Relaxed structures: Ta3Ge4Si2

Films of Ta3Ge4Si2 with (001) faces were cut to different thicknesses. Each has the bulk's composition, and bare surfaces. Indices refer to the conventional cell of the ordered crystal (C2). On the hexagonal axes of the simpler crystal in which Si and Ge aren't told apart, (001) is of the type {0001}. The in-plane lattice was held at the bulk's, and all atoms relaxed.

Ta3Ge4Si2 (C2), relaxed in PBEsol (GPAW):
{"group": "C2", "cell": {"a": 8.465, "b": 4.886, "c": 6.68, "beta": 90.14}, "sites": [["Ge", "4c", 0.081, 0.7554, 0.6679], ["Ge", "4c", 0.1635, 0.0036, 0.0048], ["Si", "4c", 0.078, 0.2442, 0.3373], ["Ta", "2a", 0, 0.4954, 0], ["Ta", "4c", 0.2485, 0.2491, 0.6635]]}

The (001) surface of Ta3Ge4Si2 (C2), 6.7 Å film, relaxed in PBEsol (GPAW):
9
Lattice="4.887 0 0 -2.442 4.2315 0 0 0 17.5064" pbc="T T F"
Ge -1.204 3.407 6.287
Si 3.52 0.745 6.486
Ta 1.164 2.082 6.619
Ge 1.262 3.552 8.733
Ge 1.151 0.667 8.773
Ta 3.65 2.109 8.753
Ta 2.473 0.017 10.887
Si 0.009 1.54 11.021
Ge 2.51 2.731 11.219

The (001) surface of Ta3Ge4Si2 (C2), 13.4 Å film, relaxed in PBEsol (GPAW):
18
Lattice="4.887 0 0 -2.442 4.2315 0 0 0 24.1869" pbc="T T F"
Ge -1.198 3.36 6.254
Si 3.592 0.78 6.433
Ta 1.205 2.08 6.603
Ge 1.148 0.653 8.724
Ge 1.218 3.571 8.679
Ta 3.643 2.101 8.78
Ta 2.429 0.009 10.992
Si -0.035 1.37 10.99
Ge 2.401 2.848 10.969
Si 3.674 0.69 13.197
Ta 1.178 2.108 13.195
Ge -1.267 3.552 13.218
Ta 3.646 2.103 15.407
Ge 1.142 0.706 15.508
Ge 1.261 3.538 15.463
Ta -0.003 4.203 17.584
Si -0.072 1.487 17.754
Ge 2.533 2.693 17.933

The (001) surface of Ta3Ge4Si2 (C2), 20.0 Å film, relaxed in PBEsol (GPAW):
27
Lattice="4.887 0 0 -2.442 4.2315 0 0 0 30.8673" pbc="T T F"
Ge -1.19 3.338 6.239
Si 3.602 0.774 6.428
Ta 1.218 2.072 6.605
Ge 1.146 0.641 8.718
Ge 1.213 3.568 8.672
Ta 3.637 2.093 8.781
Ta 2.426 0.008 10.994
Si -0.028 1.367 10.978
Ge 2.392 2.847 10.956
Si 3.689 0.706 13.167
Ta 1.179 2.1 13.19
Ge -1.286 3.532 13.204
Ta 3.64 2.093 15.434
Ge 1.205 3.553 15.402
Ge 1.149 0.7 15.466
Si -0.07 1.357 17.7
Ge 2.413 2.847 17.664
Ta -0.022 4.227 17.677
Si 3.659 0.674 19.89
Ta 1.166 2.101 19.873
Ge -1.276 3.551 19.911
Ta 3.641 2.095 22.086
Ge 1.258 3.526 22.149
Ge 1.132 0.701 22.195
Ta -0.017 4.18 24.263
Si -0.086 1.465 24.44
Ge 2.533 2.666 24.628
